Relaxed structures: CaMg2Ti2O7

In CaMg2Ti2O7, one Ca atom in 4 was replaced by Na or La. All runs used one cell of 48 atoms, in which the atoms and the lattice relaxed.

CaMg2Ti2O7 (Imm2), relaxed in r2SCAN (our DFT code):
{"group": "Imm2", "cell": {"a": 3.921, "b": 16.32, "c": 4.129}, "sites": [["Ca", "2a", 0, 0, 0.9855], ["Mg", "4d", 0, 0.2522, 0.3848], ["O", "2b", 0, 0.5, 0.8323], ["O", "4d", 0, 0.1162, 0.3723], ["O", "4d", 0, 0.2672, 0.8804], ["O", "4d", 0, 0.3859, 0.3642], ["Ti", "4d", 0, 0.3874, 0.9309]]}

CaMg2Ti2O7 (Imm2), relaxed in PBEsol (our DFT code):
{"group": "Imm2", "cell": {"a": 3.911, "b": 16.29, "c": 4.135}, "sites": [["Ca", "2a", 0, 0, 0.9919], ["Mg", "4d", 0, 0.2528, 0.3849], ["O", "2b", 0, 0.5, 0.8278], ["O", "4d", 0, 0.1156, 0.3712], ["O", "4d", 0, 0.2675, 0.88], ["O", "4d", 0, 0.3864, 0.3638], ["Ti", "4d", 0, 0.3877, 0.9317]]}

CaMg2Ti2O7 (Imm2), relaxed in r2SCAN+D3(BJ) (our DFT code):
{"group": "Imm2", "cell": {"a": 3.916, "b": 16.272, "c": 4.084}, "sites": [["Ca", "2b", 0, 0.5, 0.9785], ["Mg", "4d", 0, 0.2483, 0.3846], ["O", "2a", 0, 0, 0.8341], ["O", "4d", 0, 0.1143, 0.3677], ["O", "4d", 0, 0.2332, 0.8809], ["O", "4d", 0, 0.384, 0.3737], ["Ti", "4d", 0, 0.1128, 0.9284]]}

CaMg2Ti2O7 (Imm2), relaxed in HSE06 (our DFT code):
{"group": "Imm2", "cell": {"a": 3.901, "b": 16.312, "c": 4.154}, "sites": [["Ca", "2b", 0, 0.5, 0.9903], ["Mg", "4d", 0, 0.2472, 0.3853], ["O", "2a", 0, 0, 0.8325], ["O", "4d", 0, 0.1136, 0.3596], ["O", "4d", 0, 0.2319, 0.8802], ["O", "4d", 0, 0.3838, 0.3715], ["Ti", "4d", 0, 0.1123, 0.9335]]}

Na substituting for Ca in CaMg2Ti2O7 (Imm2), 1 in 4, relaxed in r2SCAN (our DFT code):
48
Lattice="-0.0023 0.0001 8.1094 -1.9641 -8.251 -2.0268 7.8594 0.0001 -4.0569" pbc="T T T"
Ti 3.93 -6.39 -3.775
O 3.927 -4.421 -3.57
Mg 5.89 -4.12 -3.583
O 5.889 -6.319 -3.528
O 5.855 -1.935 -3.542
O 3.918 -8.25 -3.414
Ca 5.894 -8.247 -1.967
Ti 5.899 -1.859 -1.745
Mg 3.928 -4.155 -1.551
O 3.922 -6.363 -1.485
O 0.035 -6.317 -1.512
O 1.967 -3.83 -1.542
O 5.895 -3.83 -1.544
O 3.943 -1.931 -1.508
Na 0.013 -0.003 0.146
Ca 3.966 0.001 0.106
Ti 0.007 -6.394 0.286
Ti 3.974 -6.405 0.332
O 1.943 -6.321 0.516
O 5.894 -6.318 0.467
O -0.007 -4.421 0.485
O 3.93 -4.423 0.485
Mg 1.965 -4.133 0.473
Mg 5.893 -4.073 0.473
O 1.995 -1.937 0.514
O 5.885 -1.886 0.539
Ti 1.963 -1.862 2.309
Ti 5.931 -1.84 2.359
O 3.889 -6.314 2.539
Mg -0.004 -4.164 2.505
Mg 3.924 -4.116 2.5
O 1.954 -3.83 2.513
O 5.89 -3.827 2.509
O 3.907 -1.93 2.541
O 0.006 -6.362 2.567
O -0.007 -1.929 2.556
O 5.803 0.001 2.642
O 1.962 -0.001 2.67
Ca 3.9 -0.003 4.15
Ti -0.016 -6.408 4.385
O -0.003 -4.421 4.539
Mg 1.961 -4.098 4.532
O 1.975 -6.32 4.572
O 1.974 -1.89 4.596
Ti 1.954 -1.845 6.412
O -0.003 -1.937 6.55
Mg -0.001 -4.143 6.552
O 2.047 0 6.701

Na substituting for Ca in CaMg2Ti2O7 (Imm2), 1 in 4, relaxed in PBEsol (our DFT code):
48
Lattice="-0.0012 0.0001 8.1199 -1.9618 -8.2386 -2.0298 7.8485 0 -4.0611" pbc="T T T"
Ti 3.916 -6.383 -3.784
O 3.923 -4.417 -3.569
Mg 5.882 -4.111 -3.586
O 5.883 -6.319 -3.531
O 5.847 -1.928 -3.545
O 3.919 -8.238 -3.41
Ca 5.884 -8.234 -2.007
Ti 5.885 -1.854 -1.752
Mg 3.924 -4.155 -1.55
O 3.915 -6.363 -1.486
O 0.035 -6.312 -1.512
O 1.966 -3.819 -1.54
O 5.888 -3.822 -1.541
O 3.941 -1.918 -1.505
Ca 3.965 0 0.068
Na 0.013 -0.003 0.158
Ti 0.008 -6.388 0.282
Ti 3.968 -6.401 0.328
O 1.942 -6.322 0.522
O 5.887 -6.314 0.468
O -0.005 -4.418 0.489
O 3.925 -4.42 0.49
Mg 1.963 -4.122 0.475
Mg 5.886 -4.06 0.476
O 1.993 -1.93 0.517
O 5.876 -1.873 0.543
O 3.834 -8.238 0.64
Ti 1.961 -1.856 2.309
Ti 5.923 -1.831 2.359
O 3.884 -6.307 2.545
Mg -0.003 -4.163 2.51
Mg 3.92 -4.115 2.504
O 1.953 -3.821 2.521
O 5.883 -3.817 2.517
O 0.007 -6.361 2.571
O -0.005 -1.916 2.561
O 3.903 -1.917 2.55
O 1.957 -0.001 2.685
Ca 3.891 -0.003 4.119
Ti -0.023 -6.403 4.385
O -0.001 -4.419 4.548
Mg 1.959 -4.086 4.54
O 1.975 -6.32 4.583
O 1.973 -1.88 4.603
Ti 1.946 -1.837 6.415
Mg 0.001 -4.141 6.562
O 0 -1.928 6.559
O 2.049 0 6.729

Na substituting for Ca in CaMg2Ti2O7 (Imm2), 1 in 4, relaxed in SOGGA11 (VASP):
48
Lattice="-0.0174 -0.0006 8.3791 -1.9903 -8.303 -2.0899 7.9889 -0.0001 -4.2063" pbc="T T T"
Ti 4.045 -6.407 -3.942
O 5.947 -6.355 -3.672
O 3.981 -4.441 -3.679
Mg 5.979 -4.135 -3.705
O 5.964 -1.949 -3.609
O 3.963 -8.299 -3.544
Ca 5.986 -8.296 -2.161
Ca 2.052 -8.288 -2.112
Na -1.942 -8.3 -1.92
Ti 6.038 -1.889 -1.84
Mg 3.981 -4.192 -1.592
O 1.989 -3.863 -1.574
O 5.973 -3.859 -1.588
O 3.976 -1.954 -1.559
O 0.022 -6.355 -1.501
O 3.994 -6.385 -1.486
Ti 0.057 -6.42 0.27
Ti 4.111 -6.438 0.303
O 1.933 -6.37 0.53
O 5.966 -6.336 0.469
O 3.974 -4.453 0.518
O -0.023 -4.45 0.522
Mg 1.984 -4.168 0.495
Mg 5.977 -4.111 0.492
O 2.006 -1.955 0.584
O 5.988 -1.915 0.595
Ti 2.039 -1.891 2.35
Ti 6.101 -1.861 2.384
Mg -0.021 -4.186 2.604
Mg 3.972 -4.128 2.584
O 1.964 -3.857 2.611
O 5.962 -3.847 2.602
O -0.05 -1.945 2.628
O 3.922 -1.937 2.614
O -0.006 -6.384 2.705
O 3.96 -6.345 2.672
O 5.897 0 2.712
O 1.943 -0.003 2.754
Ca 3.974 -0.014 4.134
Ti 0.041 -6.441 4.486
O 1.967 -6.348 4.721
O -0.021 -4.448 4.709
Mg 1.974 -4.124 4.695
O 1.995 -1.925 4.805
Ti 2.04 -1.87 6.586
Mg -0.022 -4.18 6.778
O -0.035 -1.969 6.764
O 2.03 0 6.916

Na substituting for Ca in CaMg2Ti2O7 (Imm2), 1 in 4, relaxed in r2SCAN+D3(BJ) (our DFT code):
48
Lattice="-0.0026 0.0001 8.0451 -1.9598 -8.2202 -2.0108 7.8437 -0.0002 -4.025" pbc="T T T"
Ti 3.924 -6.365 -3.732
Mg 5.878 -4.109 -3.556
O 5.877 -6.299 -3.502
O 3.92 -4.398 -3.545
O 5.847 -1.923 -3.526
Ti 5.89 -1.853 -1.722
Ti 1.954 -1.843 -1.677
O 0.031 -6.297 -1.511
O 3.914 -6.33 -1.489
Mg 3.92 -4.13 -1.541
O 1.962 -3.823 -1.531
O 5.884 -3.822 -1.535
O 3.934 -1.928 -1.504
O 5.864 0 -1.374
Ca 3.959 -0.003 0.136
Na 0.016 0 0.169
Ti 0.007 -6.369 0.294
Ti 3.965 -6.377 0.334
O 1.94 -6.296 0.504
O 5.882 -6.303 0.457
O -0.007 -4.398 0.478
O 3.923 -4.399 0.479
Mg 1.961 -4.121 0.468
Mg 5.881 -4.062 0.467
O 1.991 -1.926 0.501
O 5.871 -1.887 0.524
O 3.821 -8.219 0.591
Ca -1.959 -8.218 2.104
Ca 1.936 -8.218 2.135
Ti 1.961 -1.857 2.303
Ti 5.918 -1.837 2.35
O 0.007 -6.332 2.535
O 3.881 -6.296 2.511
Mg -0.004 -4.144 2.483
Mg 3.916 -4.099 2.479
O 1.95 -3.823 2.49
O 5.879 -3.821 2.488
O -0.007 -1.919 2.533
O 3.899 -1.924 2.517
O 1.963 -0.001 2.65
Ti -0.013 -6.381 4.359
O 1.969 -6.293 4.532
O -0.005 -4.398 4.502
Mg 1.956 -4.091 4.494
O 1.967 -1.891 4.546
Mg -0.002 -4.124 6.499
O -0.004 -1.921 6.494
O 2.05 -0.001 6.632

Na substituting for Ca in CaMg2Ti2O7 (Imm2), 1 in 4, relaxed in HSE06 (our DFT code):
48
Lattice="-0.0017 0 8.1261 -1.9568 -8.2523 -2.0311 7.8312 -0.0003 -4.0646" pbc="T T T"
Ti 3.91 -6.396 -3.791
O 3.914 -4.437 -3.574
Mg 5.869 -4.118 -3.591
O 5.87 -6.324 -3.538
O 5.836 -1.931 -3.539
Ca 5.873 -8.247 -1.986
Ti 5.878 -1.855 -1.76
Mg 3.915 -4.159 -1.553
O 3.911 -6.373 -1.474
O 0.034 -6.323 -1.504
O 1.961 -3.815 -1.543
O 5.875 -3.815 -1.545
O 3.931 -1.929 -1.511
O 5.861 0 -1.398
Na 0.014 -0.003 0.141
Ca 3.954 -0.001 0.091
Ti 0.004 -6.4 0.275
Ti 3.956 -6.412 0.325
O 1.938 -6.325 0.519
O 5.873 -6.321 0.471
O -0.005 -4.438 0.488
O 3.917 -4.438 0.488
Mg 1.959 -4.13 0.473
Mg 5.873 -4.067 0.475
O 1.991 -1.933 0.529
O 3.831 -8.251 0.618
O 5.866 -1.878 0.557
Ti 1.955 -1.858 2.306
Ti 5.91 -1.835 2.36
Mg -0.003 -4.173 2.511
Mg 3.911 -4.121 2.505
O 1.947 -3.815 2.521
O 5.87 -3.813 2.518
O 0.004 -6.373 2.588
O 3.873 -6.32 2.557
O -0.006 -1.923 2.559
O 3.894 -1.928 2.551
O 1.959 0 2.668
Ca 3.886 0 4.143
Ti -0.022 -6.415 4.388
Mg 1.954 -4.096 4.542
O 1.97 -6.324 4.585
O -0.002 -4.438 4.55
O 1.965 -1.882 4.619
Ti 1.946 -1.84 6.417
Mg 0 -4.146 6.565
O -0.001 -1.938 6.567
O 2.036 -0.001 6.715

La substituting for Ca in CaMg2Ti2O7 (Imm2), 1 in 4, spin-polarized, relaxed in r2SCAN (our DFT code):
48
Lattice="-0.0003 0.0005 8.1515 -1.9737 -8.2035 -2.0383 7.8958 -0.0004 -4.0761" pbc="T T T"
Ti 3.928 -6.344 -3.749
O 5.922 -6.326 -3.604
O 3.95 -4.372 -3.585
Mg 5.923 -4.094 -3.606
O 5.933 -1.873 -3.539
La -1.973 -8.201 -1.779
Ti 5.897 -1.863 -1.716
Mg 3.945 -4.109 -1.564
O 1.971 -3.821 -1.556
O -0.012 -6.327 -1.5
O 3.95 -6.346 -1.519
O 5.921 -3.836 -1.548
O 3.945 -1.906 -1.53
O 5.939 -0.002 -1.429
Ca 3.956 0 0.069
Ti 3.934 -6.356 0.289
Ti 0.024 -6.339 0.324
O 1.976 -6.297 0.508
O 5.921 -6.32 0.532
O 0 -4.367 0.49
O 3.947 -4.382 0.482
Mg 1.975 -4.073 0.473
Mg 5.921 -4.11 0.475
O 1.965 -1.872 0.537
O 5.927 -1.86 0.52
O -0.017 -8.202 0.606
Ca 1.966 -8.201 2.109
Ti 5.913 -1.852 2.327
Ti 2.005 -1.859 2.362
Mg 0.001 -4.084 2.51
Mg 3.951 -4.132 2.51
O 1.977 -3.832 2.529
O 5.923 -3.825 2.519
O 0 -1.879 2.511
O 3.95 -1.906 2.546
O -0.005 -6.348 2.557
O 3.96 -6.333 2.576
O 5.916 -0.001 2.727
Ca 0.002 -0.008 4.15
Ti 0.01 -6.352 4.363
Mg 1.972 -4.094 4.55
O 1.972 -6.297 4.584
O -0.001 -4.378 4.556
O 1.966 -1.855 4.595
O 0.005 -8.201 4.766
Ti 1.98 -1.847 6.404
Mg -0.001 -4.117 6.586
O 0 -1.88 6.644

La substituting for Ca in CaMg2Ti2O7 (Imm2), 1 in 4, spin-polarized, relaxed in PBEsol (our DFT code):
48
Lattice="-0.0005 0.0004 8.1618 -1.9682 -8.1825 -2.0407 7.874 -0.0003 -4.0814" pbc="T T T"
Ti 3.925 -6.337 -3.757
O 5.905 -6.33 -3.614
O 3.94 -4.366 -3.589
Mg 5.907 -4.072 -3.609
O 5.913 -1.841 -3.542
Ca 1.962 -8.181 -2.004
La -1.967 -8.178 -1.811
Ti 5.876 -1.847 -1.723
Mg 3.934 -4.104 -1.565
O 1.964 -3.811 -1.552
O 5.905 -3.819 -1.55
O -0.009 -6.34 -1.498
O 3.947 -6.323 -1.52
O 3.93 -1.896 -1.531
O 5.91 -0.002 -1.386
Ti 0.029 -6.334 0.324
Ti 3.931 -6.342 0.282
O 1.975 -6.287 0.511
O 5.904 -6.305 0.544
O -0.001 -4.363 0.492
O 3.936 -4.372 0.489
Mg 1.969 -4.056 0.475
Mg 5.905 -4.087 0.476
O 5.918 -1.861 0.522
O 1.96 -1.84 0.539
Ti 5.894 -1.844 2.325
Ti 1.992 -1.845 2.361
Mg 0 -4.083 2.513
Mg 3.939 -4.128 2.515
O 1.97 -3.816 2.532
O 5.907 -3.814 2.529
O 0.001 -1.856 2.507
O -0.01 -6.323 2.559
O 3.95 -6.343 2.582
O 3.944 -1.896 2.552
O 1.964 0 2.693
O 5.91 0 2.733
Ca 0.001 -0.011 4.124
Ca 3.944 0.001 4.12
Ti 0.013 -6.339 4.36
O 1.962 -6.286 4.591
O -0.002 -4.369 4.568
Mg 1.967 -4.077 4.556
O 1.951 -1.857 4.603
O -0.006 -8.18 4.774
Ti 1.966 -1.84 6.406
Mg -0.002 -4.121 6.597
O 0 -1.874 6.666

La substituting for Ca in CaMg2Ti2O7 (Imm2), 1 in 4, spin-polarized, relaxed in r2SCAN+D3(BJ) (our DFT code):
48
Lattice="-0.0002 0.0005 8.0754 -1.9708 -8.1752 -2.0193 7.8844 -0.0005 -4.0379" pbc="T T T"
Ti 3.919 -6.316 -3.707
O 5.913 -6.298 -3.573
O 3.943 -4.348 -3.551
Mg 5.914 -4.091 -3.573
O 5.926 -1.886 -3.521
La -1.97 -8.173 -1.727
Ti 5.886 -1.864 -1.693
O -0.014 -6.287 -1.5
O 3.943 -6.338 -1.515
Mg 3.939 -4.09 -1.549
O 1.968 -3.814 -1.545
O 5.912 -3.833 -1.532
O 3.944 -1.896 -1.521
O 5.943 -0.002 -1.452
Ca 3.96 0 0.101
Ti 0.027 -6.31 0.329
Ti 3.932 -6.335 0.302
O 1.968 -6.279 0.498
O 5.913 -6.304 0.516
O 3.941 -4.361 0.474
O 0.001 -4.345 0.486
Mg 1.972 -4.069 0.467
Mg 5.913 -4.104 0.47
O 1.96 -1.884 0.516
O 5.917 -1.839 0.505
Ca 1.954 -8.173 2.121
Ti 2.004 -1.859 2.346
Ti 5.907 -1.845 2.32
O -0.002 -6.34 2.522
O 3.957 -6.292 2.537
Mg 0.001 -4.061 2.487
Mg 3.946 -4.108 2.485
O 1.974 -3.827 2.506
O 5.914 -3.817 2.491
O 0 -1.878 2.483
O 3.94 -1.896 2.516
O 1.941 0.001 2.583
O 5.899 -0.001 2.714
Ca 0.002 -0.008 4.137
Ti 0.008 -6.33 4.336
O 1.974 -6.279 4.535
O -0.001 -4.355 4.51
Mg 1.969 -4.085 4.508
O 1.966 -1.835 4.543
O 0.013 -8.173 4.734
Ti 1.975 -1.84 6.36
Mg -0.001 -4.093 6.523
O 0 -1.868 6.571
